Relaxed structures: LuInAsCl

One point defect at a time was put into a sheet of LuInAsCl: Cl vacancy; In-on-Lu antisite; As-on-In antisite. The perfect cell has 36 atoms. Its lattice was held, and the atoms relaxed.

A neutral Cl vacancy in a sheet of LuInAsCl, 36-atom cell, spin-polarized, relaxed in PBEsol:
35
Lattice="11.7507 0 0 -5.8753 10.1764 0 0 0 17.9496" pbc="T T F"
In 7.834 4.523 6.536
In 1.958 1.131 6.558
In 5.869 1.112 6.552
In 9.798 1.112 6.552
In 0.019 4.527 6.552
In 3.898 4.527 6.552
In -1.946 7.929 6.552
In 1.958 7.915 6.557
In 5.862 7.929 6.552
As -1.958 3.392 8.341
As 5.875 3.392 8.341
As -3.917 6.785 8.341
As 0.001 0.001 8.364
As 3.915 0.001 8.364
As 1.958 3.39 8.364
As 0.001 6.785 8.36
As 3.915 6.785 8.36
As 1.958 10.175 8.36
Lu -0.018 2.272 9.858
Lu 3.935 2.272 9.858
Lu 7.834 2.265 9.863
Lu -1.961 5.652 9.863
Lu 1.958 5.652 9.875
Lu 5.878 5.652 9.863
Lu -3.917 9.025 9.858
Lu -0.001 9.046 9.875
Lu 3.918 9.046 9.875
Cl 5.871 1.143 11.443
Cl 9.797 1.143 11.443
Cl -0.008 4.513 11.443
Cl 3.925 4.513 11.443
Cl 7.834 4.523 11.441
Cl -1.971 7.913 11.443
Cl 5.888 7.913 11.443
Cl 1.958 7.915 11.454

A neutral In-on-Lu antisite in a sheet of LuInAsCl, 36-atom cell, relaxed in PBEsol:
36
Lattice="11.7507 0 0 -5.8753 10.1764 0 0 0 17.9496" pbc="T T F"
In 2.071 1.066 6.463
In 9.68 1.066 6.463
In 0 4.652 6.463
In 5.875 1.173 6.591
In 4.081 4.618 6.553
In 7.669 4.618 6.553
In 5.875 7.725 6.553
In -1.995 7.894 6.591
In 1.995 7.894 6.591
As 2.089 3.468 8.258
As 9.662 3.468 8.258
As 5.875 10.026 8.258
As 5.875 3.39 8.439
As -3.915 6.785 8.439
As 0 6.793 8.352
As 3.915 6.785 8.439
As -1.951 10.172 8.352
As 1.951 10.172 8.352
In 0 2.261 9.131
Lu 3.891 2.222 9.935
Lu 7.86 2.222 9.935
Lu -1.911 5.651 9.935
Lu 1.911 5.651 9.935
Lu 0 9.046 9.88
Lu -3.895 9.088 9.935
Lu 3.895 9.088 9.935
Lu 5.875 5.654 9.951
Cl 2.184 1.001 11.53
Cl 9.567 1.001 11.53
Cl 5.875 1.11 11.456
Cl 3.889 4.507 11.483
Cl 7.862 4.507 11.483
Cl 0 4.783 11.53
Cl -1.941 7.925 11.456
Cl 1.941 7.925 11.456
Cl 5.875 7.947 11.483

A neutral As-on-In antisite in a sheet of LuInAsCl, 36-atom cell, relaxed in PBEsol:
36
Lattice="11.7507 0 0 -5.8753 10.1764 0 0 0 17.9496" pbc="T T F"
In 6.051 1.178 6.483
In 9.617 1.178 6.483
In 7.834 4.523 6.516
In -0.128 4.651 6.483
In 4.045 4.651 6.483
In -1.912 7.74 6.483
In 5.828 7.74 6.483
In 1.958 7.915 6.629
As 1.958 1.131 7.629
As 1.958 3.641 8.184
As -1.743 10.052 8.184
As 5.66 10.052 8.184
As -1.958 3.392 8.322
As 5.874 3.392 8.322
As -3.917 6.785 8.322
As 0.012 6.791 8.421
As 3.905 6.791 8.421
As 1.958 10.162 8.421
Lu 0.084 2.213 9.726
Lu 3.833 2.213 9.726
Lu -3.917 9.143 9.726
Lu 7.834 2.276 9.864
Lu -1.971 5.646 9.864
Lu 5.888 5.646 9.864
Lu 1.958 5.664 9.976
Lu 0.009 9.041 9.976
Lu 3.908 9.041 9.976
Cl 1.958 1.131 11.385
Cl 5.797 1.189 11.404
Cl 9.871 1.189 11.404
Cl -0.011 4.426 11.404
Cl 3.928 4.426 11.404
Cl 7.834 4.523 11.446
Cl -2.048 7.954 11.404
Cl 5.965 7.954 11.404
Cl 1.958 7.915 11.53
